Relaxed structures: TaRuCoZn

Films of TaRuCoZn with (110) faces were cut to different thicknesses. Each has the bulk's composition, and bare surfaces. The in-plane lattice was held at the bulk's, and all atoms relaxed.

TaRuCoZn (F-43m), relaxed in PBEsol:
{"group": "F-43m", "cell": {"a": 5.986}, "sites": [["Co", "4c", 0.25, 0.25, 0.25], ["Ru", "4d", 0.25, 0.25, 0.75], ["Ta", "4a", 0, 0, 0], ["Zn", "4b", 0, 0, 0.5]]}

TaRuCoZn (F-43m), relaxed in r2SCAN+rVV10:
{"group": "F-43m", "cell": {"a": 5.993}, "sites": [["Co", "4c", 0.25, 0.25, 0.25], ["Ru", "4d", 0.25, 0.25, 0.75], ["Ta", "4a", 0, 0, 0], ["Zn", "4b", 0, 0, 0.5]]}

The (110) surface of TaRuCoZn (F-43m), 4.2 Å film, relaxed in r2SCAN:
8
Lattice="6.0103 0 0 0 4.2499 0 0 0 15.1165" pbc="T T F"
Zn 5.929 2.125 6.347
Ru 1.468 0 6.498
Ta 3.075 2.125 6.631
Co 4.553 0 6.683
Co 1.548 2.125 8.434
Ta 0.07 0 8.486
Ru 4.474 2.125 8.618
Zn 2.924 0 8.769

The (110) surface of TaRuCoZn (F-43m), 4.2 Å film, relaxed in PBEsol:
8
Lattice="5.9864 0 0 0 4.233 0 0 0 15.1165" pbc="T T F"
Zn 5.91 2.117 6.342
Ru 1.46 0 6.509
Ta 3.062 2.117 6.626
Co 4.534 0 6.685
Co 1.54 2.117 8.432
Ta 0.069 0 8.49
Ru 4.453 2.117 8.607
Zn 2.917 0 8.774

The (110) surface of TaRuCoZn (F-43m), 4.2 Å film, relaxed in r2SCAN+rVV10:
8
Lattice="5.9925 0 0 0 4.2374 0 0 0 15.1165" pbc="T T F"
Zn 5.913 2.119 6.348
Ru 1.461 0 6.503
Ta 3.065 2.119 6.621
Co 4.542 0 6.685
Co 1.546 2.119 8.432
Ta 0.069 0 8.495
Ru 4.457 2.119 8.614
Zn 2.917 0 8.769

The (110) surface of TaRuCoZn (F-43m), 8.5 Å film, relaxed in r2SCAN:
16
Lattice="6.0103 0 0 0 4.2499 0 0 0 19.3495" pbc="T T F"
Zn 5.93 2.125 6.248
Ru 1.432 0 6.543
Co 4.564 0 6.649
Ta 3.013 2.125 6.565
Ta 0.029 0 8.618
Zn 3.005 0 8.608
Co 1.532 2.125 8.558
Ru 4.537 2.125 8.58
Zn 0 2.125 10.742
Ta 3.034 2.125 10.731
Ru 1.532 0 10.769
Co 4.538 0 10.792
Co 1.559 2.125 12.701
Ta 0.007 0 12.785
Ru 4.438 2.125 12.807
Zn 2.924 0 13.101

The (110) surface of TaRuCoZn (F-43m), 8.5 Å film, relaxed in PBEsol:
16
Lattice="5.9864 0 0 0 4.233 0 0 0 19.3495" pbc="T T F"
Zn 5.907 2.117 6.247
Ru 1.422 0 6.561
Ta 2.994 2.117 6.569
Co 4.55 0 6.665
Ta 0.031 0 8.635
Zn 2.993 0 8.616
Co 1.529 2.117 8.56
Ru 4.519 2.117 8.575
Zn 0 2.117 10.733
Ta 3.024 2.117 10.715
Ru 1.526 0 10.775
Co 4.522 0 10.789
Co 1.557 2.117 12.685
Ta 0.001 0 12.781
Ru 4.416 2.117 12.789
Zn 2.914 0 13.102

The (110) surface of TaRuCoZn (F-43m), 8.5 Å film, relaxed in r2SCAN+rVV10:
16
Lattice="5.9925 0 0 0 4.2374 0 0 0 19.3495" pbc="T T F"
Zn 5.912 2.119 6.255
Ru 1.426 0 6.549
Ta 3.004 2.119 6.563
Co 4.552 0 6.655
Ta 0.029 0 8.625
Zn 2.996 0 8.611
Co 1.528 2.119 8.561
Ru 4.523 2.119 8.581
Zn -0.001 2.119 10.739
Ta 3.026 2.119 10.724
Ru 1.527 0 10.769
Co 4.524 0 10.789
Co 1.555 2.119 12.694
Ta 0.008 0 12.786
Ru 4.423 2.119 12.8
Zn 2.916 0 13.095

The (110) surface of TaRuCoZn (F-43m), 12.7 Å film, relaxed in r2SCAN:
24
Lattice="6.0103 0 0 0 4.2499 0 0 0 23.5825" pbc="T T F"
Zn 5.919 2.125 6.244
Ru 1.424 0 6.527
Co 4.552 0 6.632
Ta 3.005 2.125 6.557
Ta 0.015 0 8.597
Zn 2.995 0 8.595
Co 1.524 2.125 8.566
Ru 4.521 2.125 8.581
Ru 1.524 0 10.743
Co 4.529 0 10.749
Zn 0.02 2.125 10.719
Ta 3.029 2.125 10.72
Co 1.524 2.125 12.834
Ru 4.529 2.125 12.839
Ta 0.024 0 12.863
Zn 3.025 0 12.863
Ru 1.516 0 15.002
Co 4.529 0 15.017
Ta 3.02 2.125 14.986
Zn 6.001 2.125 14.987
Ta 0 0 17.026
Co 1.546 2.125 16.951
Ru 4.429 2.125 17.056
Zn 2.913 0 17.338

The (110) surface of TaRuCoZn (F-43m), 12.7 Å film, relaxed in PBEsol:
24
Lattice="5.9864 0 0 0 4.233 0 0 0 23.5825" pbc="T T F"
Zn 5.896 2.117 6.254
Ru 1.415 0 6.552
Ta 2.986 2.117 6.572
Co 4.537 0 6.655
Ta 0.016 0 8.618
Zn 2.984 0 8.612
Co 1.52 2.117 8.577
Ru 4.503 2.117 8.586
Zn 0.02 2.117 10.721
Ta 3.018 2.117 10.718
Ru 1.517 0 10.752
Co 4.513 0 10.755
Co 1.52 2.117 12.828
Ru 4.511 2.117 12.831
Ta 0.025 0 12.864
Zn 3.013 0 12.862
Ru 1.51 0 14.997
Co 4.513 0 15.005
Ta 3.01 2.117 14.964
Zn 5.977 2.117 14.971
Co 1.544 2.117 16.927
Ta 5.98 0 17.01
Ru 4.408 2.117 17.031
Zn 2.903 0 17.329

The (110) surface of TaRuCoZn (F-43m), 12.7 Å film, relaxed in r2SCAN+rVV10:
24
Lattice="5.9925 0 0 0 4.2374 0 0 0 23.5825" pbc="T T F"
Zn 5.901 2.119 6.258
Ru 1.418 0 6.539
Co 4.539 0 6.644
Ta 2.997 2.119 6.562
Ta 0.016 0 8.609
Zn 2.986 0 8.604
Co 1.519 2.119 8.575
Ru 4.508 2.119 8.589
Ru 1.519 0 10.747
Zn 0.02 2.119 10.721
Ta 3.02 2.119 10.721
Co 4.516 0 10.752
Co 1.52 2.119 12.831
Ru 4.516 2.119 12.836
Ta 0.024 0 12.861
Zn 3.016 0 12.861
Ru 1.511 0 14.994
Co 4.516 0 15.008
Ta 3.012 2.119 14.974
Zn 5.982 2.119 14.978
Co 1.543 2.119 16.939
Ta 0.001 0 17.02
Ru 4.415 2.119 17.044
Zn 2.905 0 17.325

The (110) surface of TaRuCoZn (F-43m), 16.9 Å film, relaxed in r2SCAN:
32
Lattice="6.0103 0 0 0 4.2499 0 0 0 27.8156" pbc="T T F"
Zn 5.915 2.125 6.237
Ru 1.423 0 6.518
Co 4.544 0 6.623
Ta 3 2.125 6.551
Ta 0.01 0 8.585
Zn 2.991 0 8.587
Co 1.517 2.125 8.561
Ru 4.518 2.125 8.574
Ru 1.52 0 10.731
Co 4.523 0 10.735
Zn 0.015 2.125 10.714
Ta 3.025 2.125 10.711
Ta 0.013 0 12.846
Co 1.518 2.125 12.838
Ru 4.521 2.125 12.839
Zn 3.02 0 12.851
Ru 1.516 0 14.977
Co 4.523 0 14.978
Zn 0.015 2.125 14.965
Ta 3.018 2.125 14.969
Ta 0.019 0 17.104
Zn 3.02 0 17.102
Co 1.517 2.125 17.08
Ru 4.525 2.125 17.085
Ru 1.513 0 19.241
Ta 3.016 2.125 19.23
Zn 5.996 2.125 19.229
Co 4.522 0 19.254
Co 1.539 2.125 21.192
Ta 6.005 0 21.264
Ru 4.428 2.125 21.298
Zn 2.91 0 21.578

The (110) surface of TaRuCoZn (F-43m), 16.9 Å film, relaxed in PBEsol:
32
Lattice="5.9864 0 0 0 4.233 0 0 0 27.8156" pbc="T T F"
Zn 5.892 2.117 6.255
Ru 1.414 0 6.552
Ta 2.981 2.117 6.576
Co 4.53 0 6.656
Ta 0.011 0 8.616
Zn 2.98 0 8.611
Co 1.513 2.117 8.581
Ru 4.5 2.117 8.588
Ru 1.514 0 10.747
Co 4.505 0 10.749
Zn 0.014 2.117 10.725
Ta 3.013 2.117 10.72
Co 1.513 2.117 12.84
Ru 4.503 2.117 12.84
Ta 0.013 0 12.854
Zn 3.008 0 12.858
Ru 1.51 0 14.976
Co 4.506 0 14.976
Zn 0.015 2.117 14.958
Ta 3.006 2.117 14.962
Ta 0.02 0 17.096
Zn 3.008 0 17.091
Co 1.512 2.117 17.067
Ru 4.507 2.117 17.069
Ru 1.507 0 19.228
Co 4.506 0 19.234
Ta 3.005 2.117 19.2
Zn 5.973 2.117 19.204
Ta 5.974 0 21.24
Co 1.537 2.117 21.159
Ru 4.407 2.117 21.264
Zn 2.899 0 21.56

The (110) surface of TaRuCoZn (F-43m), 16.9 Å film, relaxed in r2SCAN+rVV10:
32
Lattice="5.9925 0 0 0 4.2374 0 0 0 27.8156" pbc="T T F"
Zn 5.897 2.119 6.256
Ru 1.417 0 6.536
Co 4.532 0 6.641
Ta 2.992 2.119 6.562
Ta 0.011 0 8.603
Zn 2.982 0 8.601
Co 1.513 2.119 8.576
Ru 4.504 2.119 8.588
Ru 1.516 0 10.741
Co 4.509 0 10.745
Zn 0.014 2.119 10.722
Ta 3.016 2.119 10.719
Ta 0.013 0 12.85
Co 1.514 2.119 12.841
Ru 4.508 2.119 12.842
Zn 3.011 0 12.854
Ru 1.512 0 14.974
Co 4.51 0 14.975
Zn 0.015 2.119 14.962
Ta 3.009 2.119 14.966
Ta 0.019 0 17.096
Zn 3.011 0 17.093
Co 1.513 2.119 17.071
Ru 4.512 2.119 17.075
Ru 1.508 0 19.227
Co 4.509 0 19.239
Ta 3.007 2.119 19.212
Zn 5.978 2.119 19.214
Co 1.536 2.119 21.174
Ta 5.988 0 21.253
Ru 4.413 2.119 21.28
Zn 2.901 0 21.559
